Relaxed structures: SrAu2In

In SrAu2In, one In atom in 8 was replaced by Mg, Zn or Ge. All runs used one cell of 32 atoms, in which the atoms and the lattice relaxed.

SrAu2In (R-3m), relaxed in HSEsol:
{"group": "R-3m", "cell": {"a": 4.729, "c": 15.412}, "sites": [["Au", "6c", 0, 0, 0.2052], ["In", "3b", 0, 0, 0.5], ["Sr", "3a", 0, 0, 0]]}

Mg substituting for In in SrAu2In (R-3m), 1 in 8, relaxed in r2SCAN:
{"group": "R-3m", "cell": {"a": 9.498, "c": 31.11}, "sites": [["Au", "6c", 0, 0, 0.1452], ["Au", "6c", 0, 0, 0.355], ["Au", "18h", 0.0004, 0.5002, 0.855], ["Au", "18h", 0.0069, 0.5034, 0.6467], ["In", "3b", 0, 0, 0.5], ["In", "9d", 0, 0.5, 0.5], ["In", "9e", 0, 0.5, 0], ["Mg", "3a", 0, 0, 0], ["Sr", "6c", 0, 0, 0.2502], ["Sr", "18h", 0.001, 0.5005, 0.2496]]}

Mg substituting for In in SrAu2In (R-3m), 1 in 8, relaxed in PBEsol:
{"group": "R-3m", "cell": {"a": 9.452, "c": 30.448}, "sites": [["Au", "6c", 0, 0, 0.1454], ["Au", "6c", 0, 0, 0.3549], ["Au", "18h", 0.0003, 0.5002, 0.8548], ["Au", "18h", 0.0059, 0.503, 0.6467], ["In", "3b", 0, 0, 0.5], ["In", "9d", 0, 0.5, 0.5], ["In", "9e", 0, 0.5, 0], ["Mg", "3a", 0, 0, 0], ["Sr", "6c", 0, 0, 0.2503], ["Sr", "18h", 0.0008, 0.5004, 0.2497]]}

Mg substituting for In in SrAu2In (R-3m), 1 in 8, relaxed in HSE06:
{"group": "R-3m", "cell": {"a": 9.557, "c": 31.263}, "sites": [["Au", "6c", 0, 0, 0.1468], ["Au", "6c", 0, 0, 0.3531], ["Au", "18h", 0.0002, 0.5001, 0.3532], ["Au", "18h", 0.0056, 0.5028, 0.1483], ["In", "3a", 0, 0, 0], ["In", "9d", 0, 0.5, 0.5], ["In", "9e", 0, 0.5, 0], ["Mg", "3b", 0, 0, 0.5], ["Sr", "6c", 0, 0, 0.2498], ["Sr", "18h", 0.0008, 0.5004, 0.7499]]}

Mg substituting for In in SrAu2In (R-3m), 1 in 8, relaxed in HSEsol:
{"group": "R-3m", "cell": {"a": 9.444, "c": 30.861}, "sites": [["Au", "6c", 0, 0, 0.147], ["Au", "6c", 0, 0, 0.3528], ["Au", "18h", 0.0002, 0.5001, 0.3529], ["Au", "18h", 0.0047, 0.5024, 0.1486], ["In", "3a", 0, 0, 0], ["In", "9d", 0, 0.5, 0.5], ["In", "9e", 0, 0.5, 0], ["Mg", "3b", 0, 0, 0.5], ["Sr", "6c", 0, 0, 0.2498], ["Sr", "18h", 0.0008, 0.5004, 0.7498]]}

Zn substituting for In in SrAu2In (R-3m), 1 in 8, relaxed in r2SCAN:
{"group": "R-3m", "cell": {"a": 9.462, "c": 31.141}, "sites": [["Au", "6c", 0, 0, 0.1461], ["Au", "6c", 0, 0, 0.3563], ["Au", "18h", 0, 0.5, 0.1446], ["Au", "18h", 0.0114, 0.5057, 0.6466], ["In", "3b", 0, 0, 0.5], ["In", "9d", 0, 0.5, 0.5], ["In", "9e", 0, 0.5, 0], ["Sr", "6c", 0, 0, 0.2515], ["Sr", "18h", 0.003, 0.5015, 0.7501], ["Zn", "3a", 0, 0, 0]]}

Zn substituting for In in SrAu2In (R-3m), 1 in 8, relaxed in PBEsol:
{"group": "R-3m", "cell": {"a": 9.415, "c": 30.485}, "sites": [["Au", "6c", 0, 0, 0.1466], ["Au", "6c", 0, 0, 0.356], ["Au", "18h", 0.0001, 0.5001, 0.1448], ["Au", "18h", 0.0109, 0.5054, 0.6469], ["In", "3b", 0, 0, 0.5], ["In", "9d", 0, 0.5, 0.5], ["In", "9e", 0, 0.5, 0], ["Sr", "6c", 0, 0, 0.2516], ["Sr", "18h", 0.0033, 0.5016, 0.7501], ["Zn", "3a", 0, 0, 0]]}

Zn substituting for In in SrAu2In (R-3m), 1 in 8, relaxed in HSE06:
{"group": "R-3m", "cell": {"a": 9.533, "c": 31.221}, "sites": [["Au", "6c", 0, 0, 0.1459], ["Au", "6c", 0, 0, 0.3522], ["Au", "18h", 0.0002, 0.5001, 0.6466], ["Au", "18h", 0.0093, 0.5047, 0.1482], ["In", "3a", 0, 0, 0], ["In", "9d", 0, 0.5, 0.5], ["In", "9e", 0, 0.5, 0], ["Sr", "6c", 0, 0, 0.2487], ["Sr", "18h", 0.0028, 0.5014, 0.2499], ["Zn", "3b", 0, 0, 0.5]]}

Zn substituting for In in SrAu2In (R-3m), 1 in 8, relaxed in HSEsol:
{"group": "R-3m", "cell": {"a": 9.419, "c": 30.832}, "sites": [["Au", "6c", 0, 0, 0.148], ["Au", "6c", 0, 0, 0.3537], ["Au", "18h", 0.0002, 0.5001, 0.1469], ["Au", "18h", 0.0091, 0.5046, 0.6485], ["In", "3b", 0, 0, 0.5], ["In", "9d", 0, 0.5, 0.5], ["In", "9e", 0, 0.5, 0], ["Sr", "6c", 0, 0, 0.2513], ["Sr", "18h", 0.0029, 0.5015, 0.7499], ["Zn", "3a", 0, 0, 0]]}

Ge substituting for In in SrAu2In (R-3m), 1 in 8, relaxed in r2SCAN:
{"group": "R-3m", "cell": {"a": 9.469, "c": 31.113}, "sites": [["Au", "6c", 0, 0, 0.1465], ["Au", "6c", 0, 0, 0.3555], ["Au", "18h", 0.0005, 0.5002, 0.1448], ["Au", "18h", 0.0065, 0.5032, 0.6453], ["Ge", "3a", 0, 0, 0], ["In", "3b", 0, 0, 0.5], ["In", "9d", 0, 0.5, 0.5], ["In", "9e", 0, 0.5, 0], ["Sr", "6c", 0, 0, 0.2509], ["Sr", "18h", 0.005, 0.5025, 0.7502]]}

Ge substituting for In in SrAu2In (R-3m), 1 in 8, relaxed in PBEsol:
{"group": "R-3m", "cell": {"a": 9.425, "c": 30.416}, "sites": [["Au", "6c", 0, 0, 0.1447], ["Au", "6c", 0, 0, 0.3534], ["Au", "18h", 0.0004, 0.5002, 0.6449], ["Au", "18h", 0.0068, 0.5034, 0.1454], ["Ge", "3b", 0, 0, 0.5], ["In", "3a", 0, 0, 0], ["In", "9d", 0, 0.5, 0.5], ["In", "9e", 0, 0.5, 0], ["Sr", "6c", 0, 0, 0.2491], ["Sr", "18h", 0.0042, 0.5021, 0.2503]]}

Ge substituting for In in SrAu2In (R-3m), 1 in 8, relaxed in HSE06:
{"group": "R-3m", "cell": {"a": 9.525, "c": 31.274}, "sites": [["Au", "6c", 0, 0, 0.1462], ["Au", "6c", 0, 0, 0.3523], ["Au", "18h", 0.0005, 0.5002, 0.6464], ["Au", "18h", 0.0059, 0.503, 0.1469], ["Ge", "3b", 0, 0, 0.5], ["In", "3a", 0, 0, 0], ["In", "9d", 0, 0.5, 0.5], ["In", "9e", 0, 0.5, 0], ["Sr", "6c", 0, 0, 0.2494], ["Sr", "18h", 0.005, 0.5025, 0.2503]]}

Ge substituting for In in SrAu2In (R-3m), 1 in 8, relaxed in HSEsol:
{"group": "R-3m", "cell": {"a": 9.407, "c": 30.928}, "sites": [["Au", "6c", 0, 0, 0.1469], ["Au", "6c", 0, 0, 0.352], ["Au", "18h", 0.0004, 0.5002, 0.6468], ["Au", "18h", 0.0064, 0.5032, 0.1473], ["Ge", "3b", 0, 0, 0.5], ["In", "3a", 0, 0, 0], ["In", "9d", 0, 0.5, 0.5], ["In", "9e", 0, 0.5, 0], ["Sr", "6c", 0, 0, 0.2495], ["Sr", "18h", 0.0044, 0.5022, 0.2503]]}
